Relaxed structures: NbSi3C4

One point defect at a time was put into NbSi3C4: C vacancy (site 1 of 4); Nb interstitial. The perfect cell has 32 atoms. Its lattice was held, and the atoms relaxed.

A neutral C vacancy (site 1 of 4) in NbSi3C4 (P3m1), 32-atom cell, relaxed in PBE (GPAW):
{"group": "P3m1", "cell": {"a": 6.298, "c": 10.672}, "sites": [["C", "1b", "1/3", "2/3", 0.7706], ["C", "1c", "2/3", "1/3", 0.0052], ["C", "1c", "2/3", "1/3", 0.4779], ["C", "3d", 0.1657, 0.3314, 0.4763], ["C", "3d", 0.1671, 0.3343, 0.0068], ["C", "3d", 0.3334, 0.1667, 0.7704], ["C", "3d", 0.5016, 0.0032, 0.2408], ["Nb", "1b", "1/3", "2/3", 0.5651], ["Nb", "3d", 0.3314, 0.1657, 0.5661], ["Si", "1a", 0, 0, 0.0579], ["Si", "1c", "2/3", "1/3", 0.3018], ["Si", "1c", "2/3", "1/3", 0.8241], ["Si", "3d", 0.1662, 0.3324, 0.8231], ["Si", "3d", 0.1747, 0.3494, 0.3033], ["Si", "3d", 0.5007, 0.0013, 0.0621]]}

A neutral Nb interstitial in NbSi3C4 (P3m1), 32-atom cell, relaxed in PBE (GPAW):
33
Lattice="3.1488 -5.4539 0 -6.2976 0 0 0 0 -10.6722" pbc="T T T"
Si 2.874 -5.256 -8.874
Si -1.883 -2.588 -8.874
Si 1.328 -2.585 -8.883
Si -0.298 -5.282 -8.812
C -3.425 -3.476 -8.256
C -0.277 -3.429 -8.264
C -5.041 -0.773 -8.264
C -1.89 -0.727 -8.317
Nb -0.599 -1.472 -6.754
Nb 0.474 -3.994 -6.189
Nb -4.176 -1.14 -6.189
Nb -2.798 -3.838 -6.054
C -1.135 -2.919 -5.154
C -5.911 -0.285 -5.154
C -4.336 -2.95 -5.102
C -0.192 -5.343 -4.85
Nb -1.619 -0.883 -4.607
Si -4.698 -2.741 -3.294
Si -3.006 -5.423 -3.202
Si -1.53 -2.866 -3.202
Si -0.089 -5.403 -3.006
C 1.584 -4.543 -2.616
C -3.145 -1.828 -2.616
C -0.005 -1.815 -2.643
C -1.604 -4.528 -2.457
Si 1.451 -4.477 -0.698
Si -3.27 -1.745 -0.698
Si -0.126 -1.745 -0.707
Si -1.723 -4.459 -0.592
C -0.157 -5.363 -0.071
C 2.991 -5.382 -0.087
C -1.715 -2.626 -0.087
C 1.437 -2.648 -0.129
